Relaxed structures: GeC

In GeC, every Ge atom was replaced by Si or Sn. Each began in the structure of GeC, and the atoms and the lattice relaxed within its symmetry.

GeC (Pmma), unstable to distortion according to a learned potential, relaxed in r2SCAN (VASP):
{"group": "Pmma", "cell": {"a": 3.158, "b": 3.246, "c": 9.559}, "sites": [["C", "2e", 0.25, 0, 0.787], ["C", "2f", 0.25, 0.5, 0.455], ["Ge", "2e", 0.25, 0, 0.336], ["Ge", "2f", 0.25, 0.5, 0.9022]]}

GeC (Pmma), unstable to distortion according to a learned potential, relaxed in PBEsol (GPAW):
{"group": "Pmma", "cell": {"a": 3.113, "b": 3.26, "c": 9.634}, "sites": [["C", "2e", 0.25, 0, 0.7871], ["C", "2f", 0.25, 0.5, 0.4561], ["Ge", "2e", 0.25, 0, 0.3364], ["Ge", "2f", 0.25, 0.5, 0.9009]]}

GeC (Pmma), unstable to distortion according to a learned potential, relaxed in rev-vdW-DF2 (CP2K):
{"group": "Pmma", "cell": {"a": 3.171, "b": 3.282, "c": 9.763}, "sites": [["C", "2e", 0.25, 0, 0.7854], ["C", "2f", 0.25, 0.5, 0.4551], ["Ge", "2e", 0.25, 0, 0.336], ["Ge", "2f", 0.25, 0.5, 0.9011]]}

SiC (Pmma), relaxed in r2SCAN (VASP):
{"group": "Pmma", "cell": {"a": 3.008, "b": 3.106, "c": 9.111}, "sites": [["C", "2e", 0.25, 0, 0.7893], ["C", "2f", 0.25, 0.5, 0.4502], ["Si", "2e", 0.25, 0, 0.3312], ["Si", "2f", 0.25, 0.5, 0.9021]]}

SiC (Pmma), relaxed in rev-vdW-DF2 (CP2K):
{"group": "Pmma", "cell": {"a": 3.027, "b": 3.114, "c": 9.135}, "sites": [["C", "2e", 0.25, 0, 0.7892], ["C", "2f", 0.25, 0.5, 0.4503], ["Si", "2e", 0.25, 0, 0.3312], ["Si", "2f", 0.25, 0.5, 0.9032]]}

SnC (Pmma), unstable to distortion according to a learned potential, relaxed in r2SCAN (VASP):
{"group": "Pmma", "cell": {"a": 3.129, "b": 3.508, "c": 13.162}, "sites": [["C", "2e", 0.25, 0, 0.7427], ["C", "2f", 0.25, 0.5, 0.4684], ["Sn", "2e", 0.25, 0, 0.3626], ["Sn", "2f", 0.25, 0.5, 0.8453]]}

SnC (Pmma), unstable to distortion according to a learned potential, relaxed in PBEsol (GPAW):
{"group": "Pmma", "cell": {"a": 3.077, "b": 3.492, "c": 12.858}, "sites": [["C", "2e", 0.25, 0, 0.7496], ["C", "2f", 0.25, 0.5, 0.4691], ["Sn", "2e", 0.25, 0, 0.3601], ["Sn", "2f", 0.25, 0.5, 0.8544]]}

SnC (Pmma), unstable to distortion according to a learned potential, relaxed in rev-vdW-DF2 (CP2K):
{"group": "Pmma", "cell": {"a": 3.186, "b": 3.572, "c": 13.078}, "sites": [["C", "2e", 0.25, 0, 0.7457], ["C", "2f", 0.25, 0.5, 0.468], ["Sn", "2e", 0.25, 0, 0.3604], ["Sn", "2f", 0.25, 0.5, 0.8515]]}

SiC (Pmma), held on the lattice of GeC, relaxed in r2SCAN (VASP):
{"group": "Pmma", "cell": {"a": 3.154, "b": 3.247, "c": 9.567}, "sites": [["C", "2e", 0.25, 0, 0.7879], ["C", "2f", 0.25, 0.5, 0.4482], ["Si", "2e", 0.25, 0, 0.3312], ["Si", "2f", 0.25, 0.5, 0.9011]]}

SiC (Pmma), held on the lattice of GeC, relaxed in PBEsol (GPAW):
{"group": "Pmma", "cell": {"a": 3.113, "b": 3.26, "c": 9.634}, "sites": [["C", "2e", 0.25, 0, 0.7875], ["C", "2f", 0.25, 0.5, 0.4504], ["Si", "2e", 0.25, 0, 0.3325], ["Si", "2f", 0.25, 0.5, 0.8993]]}

SiC (Pmma), held on the lattice of GeC, relaxed in rev-vdW-DF2 (CP2K):
{"group": "Pmma", "cell": {"a": 3.17, "b": 3.282, "c": 9.766}, "sites": [["C", "2e", 0.25, 0, 0.7867], ["C", "2f", 0.25, 0.5, 0.4487], ["Si", "2e", 0.25, 0, 0.3318], ["Si", "2f", 0.25, 0.5, 0.9003]]}
